Relaxed structures: Mg2CdTe3

In Mg2CdTe3, a fraction x of the Te atoms was replaced by Se. Every composition used one cell of 12 atoms with 6 of these sites, and the atoms and the lattice relaxed.

Mg2CdTe3 (Cmc21), relaxed in optB88-vdW (VASP):
{"group": "Cmc2_1", "cell": {"a": 13.799, "b": 7.967, "c": 7.548}, "sites": [["Cd", "4a", 0, 0.1686, 0.5007], ["Mg", "8b", 0.1676, 0.3338, 0.9998], ["Te", "4a", 0, 0.1716, 0.88], ["Te", "8b", 0.1694, 0.3364, 0.3713]]}

Mg2CdTe3 (Cmc21), relaxed in WC (SIESTA):
{"group": "Cmc2_1", "cell": {"a": 13.772, "b": 7.951, "c": 7.479}, "sites": [["Cd", "4a", 0, 0.167, 0.4996], ["Mg", "8b", 0.167, 0.3335, 0.999], ["Te", "4a", 0, 0.1682, 0.8772], ["Te", "8b", 0.1674, 0.3342, 0.3741]]}

Mg2CdTe2Se (Cmc21), relaxed in PBEsol (our DFT code):
{"group": "Cmc2_1", "cell": {"a": 13.394, "b": 7.717, "c": 7.259}, "sites": [["Cd", "4a", 0, 0.156, 0.515], ["Mg", "8b", 0.1575, 0.3232, 0.99], ["Se", "4a", 0, 0.1633, 0.8804], ["Te", "8b", 0.166, 0.3331, 0.3737]]}

Mg2CdTe2Se (Cmc21), relaxed in WC (SIESTA):
{"group": "Cmc2_1", "cell": {"a": 13.494, "b": 7.754, "c": 7.283}, "sites": [["Cd", "4a", 0, 0.1544, 0.5143], ["Mg", "8b", 0.1577, 0.3242, 0.9899], ["Se", "4a", 0, 0.1645, 0.88], ["Te", "8b", 0.1657, 0.3316, 0.3744]]}

Mg2CdTeSe2 (P21), relaxed in PBEsol (our DFT code):
{"group": "P2_1", "cell": {"a": 7.526, "b": 7.066, "c": 7.529, "beta": 119.9}, "sites": [["Cd", "2a", 0.1688, 0.4926, 0.655], ["Mg", "2a", 0.1861, 0.0216, 0.0006], ["Mg", "2a", 0.4814, 0.9907, 0.6463], ["Se", "2a", 0.1708, 0.1183, 0.6643], ["Se", "2a", 0.4998, 0.6263, 0.6609], ["Te", "2a", 0.1737, 0.6275, 0.0065]]}

Mg2CdTeSe2 (P21), relaxed in optB88-vdW (VASP):
{"group": "P2_1", "cell": {"a": 7.57, "b": 7.158, "c": 7.586, "beta": 119.82}, "sites": [["Cd", "2a", 0.1565, 0.0074, 0.6696], ["Mg", "2a", 0.1464, 0.5098, 0.9827], ["Mg", "2a", 0.4985, 0.9801, 0.3138], ["Se", "2a", 0.1616, 0.8711, 0.0036], ["Se", "2a", 0.1676, 0.3841, 0.6747], ["Te", "2a", 0.4898, 0.3704, 0.3267]]}

Mg2CdTeSe2 (P21), relaxed in r2SCAN+D3(BJ)-ATM (our DFT code):
{"group": "P2_1", "cell": {"a": 7.517, "b": 7.08, "c": 7.526, "beta": 119.82}, "sites": [["Cd", "2a", 0.1549, 0.0075, 0.6693], ["Mg", "2a", 0.1464, 0.5094, 0.9821], ["Mg", "2a", 0.4987, 0.9792, 0.3138], ["Se", "2a", 0.1613, 0.8721, 0.0021], ["Se", "2a", 0.1663, 0.3833, 0.6731], ["Te", "2a", 0.4917, 0.3714, 0.3263]]}

Mg2CdTeSe2 (P21), relaxed in WC (SIESTA):
{"group": "P2_1", "cell": {"a": 7.565, "b": 7.094, "c": 7.586, "beta": 119.88}, "sites": [["Cd", "2a", 0.1695, 0.493, 0.654], ["Mg", "2a", 0.185, 0.0215, 0.0006], ["Mg", "2a", 0.4811, 0.9914, 0.647], ["Se", "2a", 0.1695, 0.1185, 0.6643], ["Se", "2a", 0.4993, 0.1262, 0.3393], ["Te", "2a", 0.1745, 0.6266, 0.0051]]}

Mg4Cd2TeSe5 (P1), relaxed in PBEsol (our DFT code):
12
Lattice="0.0001 -0.0012 -6.9734 6.4428 3.7171 0.0005 6.4433 -3.718 -0.0007" pbc="T T T"
Mg 2.029 -1.161 -6.932
Mg 6.567 -1.184 -6.932
Cd 4.278 2.377 -6.946
Se 6.488 -1.268 -4.363
Se 2.149 -1.201 -4.363
Se 4.262 2.447 -4.304
Mg 4.3 -2.477 -3.694
Mg 2.142 1.227 -3.472
Cd 6.457 1.227 -3.469
Se 8.549 -2.501 -0.894
Te 4.292 -2.436 -0.904
Se 6.475 1.219 -0.828

Mg4Cd2TeSe5 (P1), relaxed in WC (SIESTA):
12
Lattice="-0.0007 0.0004 -7.005 6.4825 3.7417 0.0005 6.4838 -3.744 0.0009" pbc="T T T"
Mg 2.041 -1.17 -6.965
Mg 6.604 -1.187 -6.965
Cd 4.302 2.389 -6.979
Se 6.528 -1.272 -4.378
Se 2.162 -1.207 -4.379
Se 4.294 2.464 -4.325
Mg 4.326 -2.493 -3.705
Mg 2.158 1.24 -3.492
Cd 6.498 1.237 -3.489
Te 4.318 -2.459 -0.9
Se 8.601 -2.519 -0.895
Se 6.511 1.228 -0.835

Mg2CdSe3 (Cmc21), relaxed in optB88-vdW (VASP):
{"group": "Cmc2_1", "cell": {"a": 12.81, "b": 7.398, "c": 6.961}, "sites": [["Cd", "4a", 0, 0.1704, 0.0009], ["Mg", "8b", 0.1681, 0.3341, 0.5009], ["Se", "4a", 0, 0.1757, 0.6149], ["Se", "8b", 0.1718, 0.3391, 0.1298]]}

Mg2CdSe3 (Cmc21), relaxed in WC (SIESTA):
{"group": "Cmc2_1", "cell": {"a": 12.797, "b": 7.394, "c": 6.918}, "sites": [["Cd", "4a", 0, 0.1697, 0.0013], ["Mg", "8b", 0.1674, 0.3335, 0.5017], ["Se", "4a", 0, 0.1712, 0.6179], ["Se", "8b", 0.1697, 0.3371, 0.1273]]}
